Relaxed structures: ScAuSn

In ScAuSn, every Au atom was replaced by Cu or Ag. Each began in the structure of ScAuSn, and the atoms and the lattice relaxed within its symmetry.

ScAuSn (F-43m), relaxed in LDA (Quantum ESPRESSO):
{"group": "F-43m", "cell": {"a": 6.353}, "sites": [["Au", "4c", 0.25, 0.25, 0.25], ["Sc", "4b", 0, 0, 0.5], ["Sn", "4a", 0, 0, 0]]}

ScAuSn (F-43m), relaxed in rSCAN (GPAW):
{"group": "F-43m", "cell": {"a": 6.468}, "sites": [["Au", "4c", 0.25, 0.25, 0.25], ["Sc", "4b", 0, 0, 0.5], ["Sn", "4a", 0, 0, 0]]}

ScCuSn (F-43m), relaxed in LDA (Quantum ESPRESSO):
{"group": "F-43m", "cell": {"a": 6.07}, "sites": [["Cu", "4c", 0.25, 0.25, 0.25], ["Sc", "4b", 0, 0, 0.5], ["Sn", "4a", 0, 0, 0]]}

ScCuSn (F-43m), relaxed in rSCAN (GPAW):
{"group": "F-43m", "cell": {"a": 6.195}, "sites": [["Cu", "4c", 0.25, 0.25, 0.25], ["Sc", "4b", 0, 0, 0.5], ["Sn", "4a", 0, 0, 0]]}

ScAgSn (F-43m), relaxed in PBEsol (VASP):
{"group": "F-43m", "cell": {"a": 6.425}, "sites": [["Ag", "4c", 0.25, 0.25, 0.25], ["Sc", "4b", 0, 0, 0.5], ["Sn", "4a", 0, 0, 0]]}

ScAgSn (F-43m), relaxed in LDA (Quantum ESPRESSO):
{"group": "F-43m", "cell": {"a": 6.341}, "sites": [["Ag", "4c", 0.25, 0.25, 0.25], ["Sc", "4b", 0, 0, 0.5], ["Sn", "4a", 0, 0, 0]]}

ScAgSn (F-43m), relaxed in rSCAN (GPAW):
{"group": "F-43m", "cell": {"a": 6.479}, "sites": [["Ag", "4c", 0.25, 0.25, 0.25], ["Sc", "4b", 0, 0, 0.5], ["Sn", "4a", 0, 0, 0]]}
